Relaxed structures: RhAsTe

In RhAsTe, a fraction x of the Te atoms was replaced by Se. Every composition used one cell of 12 atoms with 4 of these sites, and the atoms and the lattice relaxed.

RhAsTe (P213), relaxed in HSE06 (our DFT code):
{"group": "P2_13", "cell": {"a": 6.16}, "sites": [["As", "4a", 0.1278, 0.3722, 0.6278], ["Rh", "4a", 0.2397, 0.7397, 0.7603], ["Te", "4a", 0.1283, 0.8718, 0.3718]]}

RhAsTe (P213), relaxed in BEEF-vdW (VASP):
{"group": "P2_13", "cell": {"a": 6.28}, "sites": [["As", "4a", 0.1276, 0.3724, 0.6276], ["Rh", "4a", 0.2389, 0.7389, 0.7611], ["Te", "4a", 0.1278, 0.8722, 0.3722]]}

RhAsTe (P213), relaxed in r2SCAN+D3(BJ)+SOC (our DFT code):
{"group": "P2_13", "cell": {"a": 6.172}, "sites": [["As", "4a", 0.1278, 0.3722, 0.6278], ["Rh", "4a", 0.239, 0.739, 0.761], ["Te", "4a", 0.1279, 0.8721, 0.3721]]}

RhAsTe (P213), relaxed in SCAN0 (VASP):
{"group": "P2_13", "cell": {"a": 6.116}, "sites": [["As", "4a", 0.1278, 0.3722, 0.6278], ["Rh", "4a", 0.2398, 0.7398, 0.7602], ["Te", "4a", 0.1285, 0.8715, 0.3715]]}

RhAsTe (P213), relaxed in AM05 (SIESTA):
{"group": "P2_13", "cell": {"a": 6.184}, "sites": [["As", "4a", 0.1264, 0.3736, 0.6264], ["Rh", "4a", 0.2382, 0.7382, 0.7618], ["Te", "4a", 0.1261, 0.8739, 0.3739]]}

Rh4As4Te3Se (R3), relaxed in PBEsol (our DFT code):
{"group": "R3", "cell": {"a": 8.592, "c": 10.643}, "sites": [["As", "3a", 0, 0, 0.8669], ["As", "9b", 0.0845, 0.4174, 0.0429], ["Rh", "3a", 0, 0, 0.2612], ["Rh", "9b", 0.1571, 0.3359, 0.5803], ["Se", "3a", 0, 0, 0.6304], ["Te", "9b", 0.0024, 0.7512, 0.124]]}

Rh4As4Te3Se (R3), relaxed in r2SCAN (our DFT code):
{"group": "R3", "cell": {"a": 8.676, "c": 10.71}, "sites": [["As", "3a", 0, 0, 0.8656], ["As", "9b", 0.0852, 0.4163, 0.0432], ["Rh", "3a", 0, 0, 0.2611], ["Rh", "9b", 0.1581, 0.3372, 0.5801], ["Se", "3a", 0, 0, 0.6319], ["Te", "9b", 0.0046, 0.7525, 0.1238]]}

Rh4As4Te3Se (R3), relaxed in SCAN0 (VASP):
{"group": "R3", "cell": {"a": 8.559, "c": 10.554}, "sites": [["As", "3a", 0, 0, 0.8655], ["As", "9b", 0.0851, 0.4163, 0.0431], ["Rh", "3a", 0, 0, 0.2602], ["Rh", "9b", 0.1594, 0.3372, 0.5804], ["Se", "3a", 0, 0, 0.6328], ["Te", "9b", 0.0053, 0.7531, 0.1238]]}

Rh2As2TeSe (P21), relaxed in PBEsol (our DFT code):
{"group": "P2_1", "cell": {"a": 6.042, "b": 6.043, "c": 6.044, "beta": 91.02}, "sites": [["As", "2a", 0.1257, 0.126, 0.3773], ["As", "2a", 0.3819, 0.3694, 0.8654], ["Rh", "2a", 0.0052, 0.2589, 0.7373], ["Rh", "2a", 0.4898, 0.2431, 0.2468], ["Se", "2a", 0.381, 0.6306, 0.3691], ["Te", "2a", 0.1229, 0.872, 0.8734]]}

Rh2As2TeSe (P21), relaxed in r2SCAN (our DFT code):
{"group": "P2_1", "cell": {"a": 6.093, "b": 6.095, "c": 6.095, "beta": 90.74}, "sites": [["As", "2a", 0.1166, 0.3679, 0.1357], ["As", "2a", 0.3758, 0.1273, 0.6244], ["Rh", "2a", 0.0098, 0.2421, 0.7548], ["Rh", "2a", 0.493, 0.2593, 0.2623], ["Se", "2a", 0.118, 0.6323, 0.6322], ["Te", "2a", 0.379, 0.871, 0.1282]]}

Rh2As2TeSe (P21), relaxed in BEEF-vdW (VASP):
{"group": "P2_1", "cell": {"a": 6.171, "b": 6.173, "c": 6.174, "beta": 90.8}, "sites": [["As", "2a", 0.1247, 0.1269, 0.3759], ["As", "2a", 0.3831, 0.3682, 0.8647], ["Rh", "2a", 0.007, 0.2595, 0.7374], ["Rh", "2a", 0.4899, 0.242, 0.2451], ["Se", "2a", 0.3818, 0.632, 0.3679], ["Te", "2a", 0.1215, 0.8713, 0.8724]]}

Rh2As2TeSe (P21), relaxed in r2SCAN+D3(BJ)+SOC (our DFT code):
{"group": "P2_1", "cell": {"a": 6.062, "b": 6.064, "c": 6.065, "beta": 90.8}, "sites": [["As", "2a", 0.1244, 0.1272, 0.3758], ["As", "2a", 0.3833, 0.3681, 0.8644], ["Rh", "2a", 0.0067, 0.2593, 0.7376], ["Rh", "2a", 0.49, 0.2423, 0.2455], ["Se", "2a", 0.3819, 0.6321, 0.3679], ["Te", "2a", 0.1213, 0.8711, 0.872]]}

Rh2As2TeSe (P21), relaxed in SCAN0 (VASP):
{"group": "P2_1", "cell": {"a": 6.012, "b": 6.016, "c": 6.016, "beta": 90.61}, "sites": [["As", "2a", 0.124, 0.1272, 0.3752], ["As", "2a", 0.3838, 0.3675, 0.8643], ["Rh", "2a", 0.0072, 0.2587, 0.7393], ["Rh", "2a", 0.4914, 0.2426, 0.2445], ["Se", "2a", 0.3822, 0.6333, 0.3669], ["Te", "2a", 0.1201, 0.8708, 0.8715]]}

Rh2As2TeSe (P21), relaxed in AM05 (SIESTA):
{"group": "P2_1", "cell": {"a": 6.078, "b": 6.078, "c": 6.079, "beta": 91.04}, "sites": [["As", "2a", 0.1261, 0.1258, 0.3777], ["As", "2a", 0.3813, 0.3701, 0.866], ["Rh", "2a", 0.0058, 0.2596, 0.7366], ["Rh", "2a", 0.4891, 0.2424, 0.2461], ["Se", "2a", 0.3801, 0.6298, 0.3699], ["Te", "2a", 0.1232, 0.8722, 0.8737]]}

Rh4As4TeSe3 (R3), relaxed in PBEsol (our DFT code):
{"group": "R3", "cell": {"a": 8.505, "c": 10.259}, "sites": [["As", "3a", 0, 0, 0.8772], ["As", "9b", 0.0868, 0.411, 0.0425], ["Rh", "3a", 0, 0, 0.2542], ["Rh", "9b", 0.1661, 0.3414, 0.5812], ["Se", "9b", 0.0085, 0.7541, 0.1233], ["Te", "3a", 0, 0, 0.6275]]}

Rh4As4TeSe3 (R3), relaxed in r2SCAN (our DFT code):
{"group": "R3", "cell": {"a": 8.566, "c": 10.371}, "sites": [["As", "3a", 0, 0, 0.8755], ["As", "9b", 0.0879, 0.4101, 0.0431], ["Rh", "3a", 0, 0, 0.2552], ["Rh", "9b", 0.1645, 0.3412, 0.581], ["Se", "9b", 0.01, 0.7547, 0.1226], ["Te", "3a", 0, 0, 0.629]]}

Rh4As4TeSe3 (R3), relaxed in SCAN0 (VASP):
{"group": "R3", "cell": {"a": 8.454, "c": 10.256}, "sites": [["As", "3a", 0, 0, 0.8751], ["As", "9b", 0.0883, 0.41, 0.0434], ["Rh", "3a", 0, 0, 0.2555], ["Rh", "9b", 0.1635, 0.3402, 0.581], ["Se", "9b", 0.0106, 0.7546, 0.1222], ["Te", "3a", 0, 0, 0.6293]]}

RhAsSe (P213), relaxed in HSE06 (our DFT code):
{"group": "P2_13", "cell": {"a": 5.931}, "sites": [["As", "4a", 0.1317, 0.3683, 0.6317], ["Rh", "4a", 0.2461, 0.7461, 0.7539], ["Se", "4a", 0.133, 0.867, 0.367]]}

RhAsSe (P213), relaxed in PBEsol (our DFT code):
{"group": "P2_13", "cell": {"a": 5.921}, "sites": [["As", "4a", 0.1303, 0.3697, 0.6303], ["Rh", "4a", 0.2463, 0.7463, 0.7537], ["Se", "4a", 0.1315, 0.8685, 0.3685]]}

RhAsSe (P213), relaxed in r2SCAN+D3(BJ)+SOC (our DFT code):
{"group": "P2_13", "cell": {"a": 5.94}, "sites": [["As", "4a", 0.1316, 0.3684, 0.6316], ["Rh", "4a", 0.2452, 0.7452, 0.7548], ["Se", "4a", 0.1326, 0.8674, 0.3674]]}

RhAsSe (P213), relaxed in SCAN0 (VASP):
{"group": "P2_13", "cell": {"a": 5.898}, "sites": [["As", "4a", 0.1324, 0.3676, 0.6324], ["Rh", "4a", 0.2447, 0.7447, 0.7553], ["Se", "4a", 0.1332, 0.8668, 0.3668]]}

RhAsSe (P213), relaxed in AM05 (SIESTA):
{"group": "P2_13", "cell": {"a": 5.957}, "sites": [["As", "4a", 0.1297, 0.3703, 0.6297], ["Rh", "4a", 0.2457, 0.7457, 0.7543], ["Se", "4a", 0.1308, 0.8692, 0.3692]]}
